Relaxed structures: Cs2LiAgBr2Cl2

In Cs2LiAgBr2Cl2, every Cs atom was replaced by K, Rb or Tl. Each began in the structure of Cs2LiAgBr2Cl2, and the atoms and the lattice relaxed within its symmetry.

Cs2LiAgBr2Cl2 (Pmm2), unstable to distortion according to a learned potential, relaxed in PBEsol (VASP):
{"group": "Pmm2", "cell": {"a": 4.888, "b": 5.191, "c": 9.806}, "sites": [["Ag", "1d", 0.5, 0.5, 0.7955], ["Br", "1a", 0, 0, 0.3567], ["Br", "1b", 0, 0.5, 0.6786], ["Cl", "1c", 0.5, 0, 0.6962], ["Cl", "1d", 0.5, 0.5, 0.0473], ["Cs", "1a", 0, 0, 0.9947], ["Cs", "1d", 0.5, 0.5, 0.3974], ["Li", "1a", 0, 0, 0.6105]]}

Tl2LiAgBr2Cl2 (Pmm2), held on the lattice of Cs2LiAgBr2Cl2, relaxed in PBEsol (VASP):
{"group": "Pmm2", "cell": {"a": 4.888, "b": 5.19, "c": 9.806}, "sites": [["Ag", "1d", 0.5, 0.5, 0.7894], ["Br", "1a", 0, 0, 0.3442], ["Br", "1b", 0, 0.5, 0.6453], ["Cl", "1c", 0.5, 0, 0.7192], ["Cl", "1d", 0.5, 0.5, 0.05], ["Li", "1a", 0, 0, 0.619], ["Tl", "1a", 0, 0, 0.0276], ["Tl", "1d", 0.5, 0.5, 0.382]]}
